Relaxed structures: Ti2PN

Hydrostatic pressure was applied to Ti2PN. The atoms and the lattice relaxed at each pressure.

Ti2PN (P4/mmm), at 3 GPa, relaxed in PBE (VASP):
{"group": "P4/mmm", "cell": {"a": 3.277, "c": 4.652}, "sites": [["N", "1c", 0.5, 0.5, 0], ["P", "1b", 0, 0, 0.5], ["Ti", "1a", 0, 0, 0], ["Ti", "1d", 0.5, 0.5, 0.5]]}

Ti2PN (P4/mmm), at 6 GPa, relaxed in PBE (VASP):
{"group": "P4/mmm", "cell": {"a": 3.259, "c": 4.628}, "sites": [["N", "1c", 0.5, 0.5, 0], ["P", "1b", 0, 0, 0.5], ["Ti", "1a", 0, 0, 0], ["Ti", "1d", 0.5, 0.5, 0.5]]}

Ti2PN (P4/mmm), at 9 GPa, relaxed in PBE (VASP):
{"group": "P4/mmm", "cell": {"a": 3.243, "c": 4.606}, "sites": [["N", "1c", 0.5, 0.5, 0], ["P", "1b", 0, 0, 0.5], ["Ti", "1a", 0, 0, 0], ["Ti", "1d", 0.5, 0.5, 0.5]]}

Ti2PN (P4/mmm), at 12 GPa, relaxed in PBE (VASP):
{"group": "P4/mmm", "cell": {"a": 3.228, "c": 4.585}, "sites": [["N", "1c", 0.5, 0.5, 0], ["P", "1b", 0, 0, 0.5], ["Ti", "1a", 0, 0, 0], ["Ti", "1d", 0.5, 0.5, 0.5]]}
